Monoclinic Ge2NPO from first principles

The starting structure is that of Ge2N2O (Cmc2_1), with half of the N replaced by P in one ordered arrangement.

Structure relaxed by PBEsol in the program GPAW. Also run on that structure: the hybrid HSE06@PBE (GPAW). Relaxed separately: the machine-learned potential MACE-MPA-0.

Computing times, on virtual CPUs of a shared server
Method | k-points | One run
PBEsol (GPAW) | 5×5×5 | 2.6 min on 4 CPUs
HSE06@PBE (GPAW) | 3×3×3 | 2.5 min on 2 CPUs
MACE-MPA-0 | n/a | under 1 s on 1 CPU
One run is the wall time to compute the 10-atom cell from scratch, at fixed geometry with those k-points, plus any analysis of its bands, orbitals and charges, which differs between methods.

The formation energy's elemental references include orthorhombic P.

Property | PBEsol | HSE06@PBE | MACE-MPA-0
Band gap (eV) | 2.13 | 3.22 | n/a
Formation energy (eV/atom) | −0.404 | n/a | −0.431
Volume per atom (Å³) | 16.47 | n/a | 17.06
Bulk modulus (GPa) | 48 | n/a | 50
Harmonic-mean electron mass (m_e) | 0.261 | n/a | n/a
Shear modulus (GPa) | 38 | n/a | 31
Debye temperature from elasticity (K) | 391 | n/a | 358
Highest TO phonon at Γ (cm⁻¹) | 752 | n/a | 618

In PBEsol the gap is nearly direct; the valence edge is mainly P p and N p.

At 0 K, PBEsol finds no imaginary vibration at the zone centre.

The crystal is monoclinic (Cc). Its primitive cell in extended XYZ format, in Å:
10
Lattice="4.7516 -3.0986 0.2903 4.7516 3.0986 0.2903 0.3205 0 5.6116" pbc="T T T"
N 1.845 -0.725 1.687
N 2.005 0.725 4.493
O 4.907 1.377 4.271
O 4.747 -1.377 1.465
P 3.536 -2.022 4.266
P 3.375 2.022 1.46
Ge 3.236 1.937 3.765
Ge 1.524 0.891 0.754
Ge 3.076 -1.937 0.959
Ge 1.685 -0.891 3.56